Relaxed structures: In7GaP2As6

Biaxial strain was applied to In7GaP2As6 in the (001) plane. Positive strain is tensile. Indices refer to the conventional cell of the ordered crystal (Pmm2). The atoms and the rest of the lattice relaxed, so that the only stress is the imposed one.

In7GaP2As6 (Pmm2), relaxed in PBEsol (VASP):
{"group": "Pmm2", "cell": {"a": 4.229, "b": 8.477, "c": 11.971}, "sites": [["As", "1a", 0, 0, 0.3753], ["As", "1a", 0, 0, 0.8615], ["As", "2h", 0.5, 0.2422, 0.6323], ["As", "2h", 0.5, 0.2533, 0.123], ["Ga", "1c", 0.5, 0, 0.7477], ["In", "1c", 0.5, 0, 0.2468], ["In", "1d", 0.5, 0.5, 0.257], ["In", "1d", 0.5, 0.5, 0.7556], ["In", "2g", 0, 0.2516, 0.9933], ["In", "2g", 0, 0.2522, 0.5022], ["P", "1b", 0, 0.5, 0.3798], ["P", "1b", 0, 0.5, 0.8745]]}

In7GaP2As6 (Pmm2), relaxed in GAM (VASP):
{"group": "Pmm2", "cell": {"a": 4.338, "b": 8.692, "c": 12.292}, "sites": [["As", "1a", 0, 0, 0.3754], ["As", "1a", 0, 0, 0.8626], ["As", "2h", 0.5, 0.2444, 0.6316], ["As", "2h", 0.5, 0.254, 0.1233], ["Ga", "1c", 0.5, 0, 0.7465], ["In", "1c", 0.5, 0, 0.2466], ["In", "1d", 0.5, 0.5, 0.2587], ["In", "1d", 0.5, 0.5, 0.7581], ["In", "2g", 0, 0.2549, 0.501], ["In", "2g", 0, 0.255, 0.9931], ["P", "1b", 0, 0.5, 0.3793], ["P", "1b", 0, 0.5, 0.8747]]}

In7GaP2As6 (Pmm2), -1% biaxial strain in the (001) plane, relaxed in r2SCAN (VASP):
{"group": "Pmm2", "cell": {"a": 4.202, "b": 8.407, "c": 12.131}, "sites": [["As", "1a", 0, 0, 0.3751], ["As", "1a", 0, 0, 0.8612], ["As", "2h", 0.5, 0.242, 0.6322], ["As", "2h", 0.5, 0.2531, 0.1229], ["Ga", "1c", 0.5, 0, 0.7476], ["In", "1c", 0.5, 0, 0.2472], ["In", "1d", 0.5, 0.5, 0.2568], ["In", "1d", 0.5, 0.5, 0.7556], ["In", "2g", 0, 0.2513, 0.9936], ["In", "2g", 0, 0.2516, 0.5025], ["P", "1b", 0, 0.5, 0.3797], ["P", "1b", 0, 0.5, 0.8745]]}

In7GaP2As6 (Pmm2), -1% biaxial strain in the (001) plane, relaxed in PBEsol (VASP):
{"group": "Pmm2", "cell": {"a": 4.187, "b": 8.392, "c": 12.101}, "sites": [["As", "1a", 0, 0, 0.3754], ["As", "1a", 0, 0, 0.8614], ["As", "2h", 0.5, 0.2423, 0.6323], ["As", "2h", 0.5, 0.2534, 0.123], ["Ga", "1c", 0.5, 0, 0.7476], ["In", "1c", 0.5, 0, 0.2469], ["In", "1d", 0.5, 0.5, 0.257], ["In", "1d", 0.5, 0.5, 0.7557], ["In", "2g", 0, 0.2513, 0.9934], ["In", "2g", 0, 0.2522, 0.5022], ["P", "1b", 0, 0.5, 0.3797], ["P", "1b", 0, 0.5, 0.8747]]}

In7GaP2As6 (Pmm2), -1% biaxial strain in the (001) plane, relaxed in GAM (VASP):
{"group": "Pmm2", "cell": {"a": 4.294, "b": 8.606, "c": 12.399}, "sites": [["As", "1a", 0, 0, 0.3754], ["As", "1a", 0, 0, 0.8625], ["As", "2h", 0.5, 0.2445, 0.6316], ["As", "2h", 0.5, 0.2542, 0.1233], ["Ga", "1c", 0.5, 0, 0.7465], ["In", "1c", 0.5, 0, 0.2465], ["In", "1d", 0.5, 0.5, 0.2588], ["In", "1d", 0.5, 0.5, 0.7581], ["In", "2g", 0, 0.2547, 0.5011], ["In", "2g", 0, 0.2548, 0.9932], ["P", "1b", 0, 0.5, 0.3793], ["P", "1b", 0, 0.5, 0.8747]]}

In7GaP2As6 (Pmm2), +1% biaxial strain in the (001) plane, relaxed in r2SCAN (VASP):
{"group": "Pmm2", "cell": {"a": 4.286, "b": 8.577, "c": 11.876}, "sites": [["As", "1a", 0, 0, 0.3749], ["As", "1a", 0, 0, 0.8615], ["As", "2h", 0.5, 0.2418, 0.6322], ["As", "2h", 0.5, 0.253, 0.1228], ["Ga", "1c", 0.5, 0, 0.7477], ["In", "1c", 0.5, 0, 0.2472], ["In", "1d", 0.5, 0.5, 0.2568], ["In", "1d", 0.5, 0.5, 0.7556], ["In", "2g", 0, 0.2516, 0.5025], ["In", "2g", 0, 0.2518, 0.9935], ["P", "1b", 0, 0.5, 0.3799], ["P", "1b", 0, 0.5, 0.8742]]}

In7GaP2As6 (Pmm2), +1% biaxial strain in the (001) plane, relaxed in PBEsol (VASP):
{"group": "Pmm2", "cell": {"a": 4.271, "b": 8.561, "c": 11.826}, "sites": [["As", "1a", 0, 0, 0.3751], ["As", "1a", 0, 0, 0.8618], ["As", "2h", 0.5, 0.242, 0.6322], ["As", "2h", 0.5, 0.2532, 0.1229], ["Ga", "1c", 0.5, 0, 0.7479], ["In", "1c", 0.5, 0, 0.2469], ["In", "1d", 0.5, 0.5, 0.2571], ["In", "1d", 0.5, 0.5, 0.7555], ["In", "2g", 0, 0.252, 0.9934], ["In", "2g", 0, 0.2522, 0.5023], ["P", "1b", 0, 0.5, 0.3798], ["P", "1b", 0, 0.5, 0.8743]]}

In7GaP2As6 (Pmm2), +1% biaxial strain in the (001) plane, relaxed in GAM (VASP):
{"group": "Pmm2", "cell": {"a": 4.381, "b": 8.779, "c": 12.175}, "sites": [["As", "1a", 0, 0, 0.3753], ["As", "1a", 0, 0, 0.8627], ["As", "2h", 0.5, 0.2443, 0.6314], ["As", "2h", 0.5, 0.2539, 0.1232], ["Ga", "1c", 0.5, 0, 0.7466], ["In", "1c", 0.5, 0, 0.2468], ["In", "1d", 0.5, 0.5, 0.2586], ["In", "1d", 0.5, 0.5, 0.7581], ["In", "2g", 0, 0.255, 0.5011], ["In", "2g", 0, 0.2553, 0.9932], ["P", "1b", 0, 0.5, 0.3793], ["P", "1b", 0, 0.5, 0.8746]]}

In7GaP2As6 (Pmm2), +2% biaxial strain in the (001) plane, relaxed in r2SCAN (VASP):
{"group": "Pmm2", "cell": {"a": 4.329, "b": 8.661, "c": 11.745}, "sites": [["As", "1a", 0, 0, 0.3748], ["As", "1a", 0, 0, 0.8616], ["As", "2h", 0.5, 0.2417, 0.6322], ["As", "2h", 0.5, 0.253, 0.1228], ["Ga", "1c", 0.5, 0, 0.7477], ["In", "1c", 0.5, 0, 0.2471], ["In", "1d", 0.5, 0.5, 0.2569], ["In", "1d", 0.5, 0.5, 0.7556], ["In", "2g", 0, 0.2516, 0.5025], ["In", "2g", 0, 0.252, 0.9934], ["P", "1b", 0, 0.5, 0.38], ["P", "1b", 0, 0.5, 0.8741]]}

In7GaP2As6 (Pmm2), +2% biaxial strain in the (001) plane, relaxed in PBEsol (VASP):
{"group": "Pmm2", "cell": {"a": 4.314, "b": 8.646, "c": 11.691}, "sites": [["As", "1a", 0, 0, 0.3751], ["As", "1a", 0, 0, 0.8619], ["As", "2h", 0.5, 0.2419, 0.6322], ["As", "2h", 0.5, 0.2531, 0.1229], ["Ga", "1c", 0.5, 0, 0.748], ["In", "1c", 0.5, 0, 0.247], ["In", "1d", 0.5, 0.5, 0.2571], ["In", "1d", 0.5, 0.5, 0.7555], ["In", "2g", 0, 0.2522, 0.9933], ["In", "2g", 0, 0.2523, 0.5023], ["P", "1b", 0, 0.5, 0.3798], ["P", "1b", 0, 0.5, 0.8741]]}

In7GaP2As6 (Pmm2), +2% biaxial strain in the (001) plane, relaxed in GAM (VASP):
{"group": "Pmm2", "cell": {"a": 4.425, "b": 8.866, "c": 12.062}, "sites": [["As", "1a", 0, 0, 0.3751], ["As", "1a", 0, 0, 0.863], ["As", "2h", 0.5, 0.2441, 0.6313], ["As", "2h", 0.5, 0.2539, 0.1232], ["Ga", "1c", 0.5, 0, 0.7468], ["In", "1c", 0.5, 0, 0.2468], ["In", "1d", 0.5, 0.5, 0.2588], ["In", "1d", 0.5, 0.5, 0.7579], ["In", "2g", 0, 0.2549, 0.5011], ["In", "2g", 0, 0.2557, 0.9933], ["P", "1b", 0, 0.5, 0.3795], ["P", "1b", 0, 0.5, 0.8743]]}

In7GaP2As6 (Pmm2), +2% biaxial strain in the (001) plane, other dimensions held, relaxed in r2SCAN (VASP):
{"group": "Pmm2", "cell": {"a": 4.329, "b": 8.661, "c": 12.005}, "sites": [["As", "1a", 0, 0, 0.3749], ["As", "1a", 0, 0, 0.8617], ["As", "2h", 0.5, 0.242, 0.632], ["As", "2h", 0.5, 0.2528, 0.1229], ["Ga", "1c", 0.5, 0, 0.7474], ["In", "1c", 0.5, 0, 0.2473], ["In", "1d", 0.5, 0.5, 0.2567], ["In", "1d", 0.5, 0.5, 0.7558], ["In", "2g", 0, 0.2516, 0.5024], ["In", "2g", 0, 0.252, 0.9936], ["P", "1b", 0, 0.5, 0.3798], ["P", "1b", 0, 0.5, 0.8744]]}

In7GaP2As6 (Pmm2), +2% biaxial strain in the (001) plane, other dimensions held, relaxed in PBEsol (VASP):
{"group": "Pmm2", "cell": {"a": 4.314, "b": 8.646, "c": 11.971}, "sites": [["As", "1a", 0, 0, 0.3752], ["As", "1a", 0, 0, 0.8619], ["As", "2h", 0.5, 0.2423, 0.632], ["As", "2h", 0.5, 0.2529, 0.123], ["Ga", "1c", 0.5, 0, 0.7475], ["In", "1c", 0.5, 0, 0.2472], ["In", "1d", 0.5, 0.5, 0.2568], ["In", "1d", 0.5, 0.5, 0.7558], ["In", "2g", 0, 0.2522, 0.9935], ["In", "2g", 0, 0.2523, 0.5022], ["P", "1b", 0, 0.5, 0.3796], ["P", "1b", 0, 0.5, 0.8745]]}

In7GaP2As6 (Pmm2), +2% biaxial strain in the (001) plane, other dimensions held, relaxed in GAM (VASP):
{"group": "Pmm2", "cell": {"a": 4.425, "b": 8.866, "c": 12.292}, "sites": [["As", "1a", 0, 0, 0.3751], ["As", "1a", 0, 0, 0.8629], ["As", "2h", 0.5, 0.2443, 0.6313], ["As", "2h", 0.5, 0.2539, 0.1233], ["Ga", "1c", 0.5, 0, 0.7466], ["In", "1c", 0.5, 0, 0.2468], ["In", "1d", 0.5, 0.5, 0.2587], ["In", "1d", 0.5, 0.5, 0.758], ["In", "2g", 0, 0.2549, 0.501], ["In", "2g", 0, 0.2558, 0.9933], ["P", "1b", 0, 0.5, 0.3795], ["P", "1b", 0, 0.5, 0.8746]]}
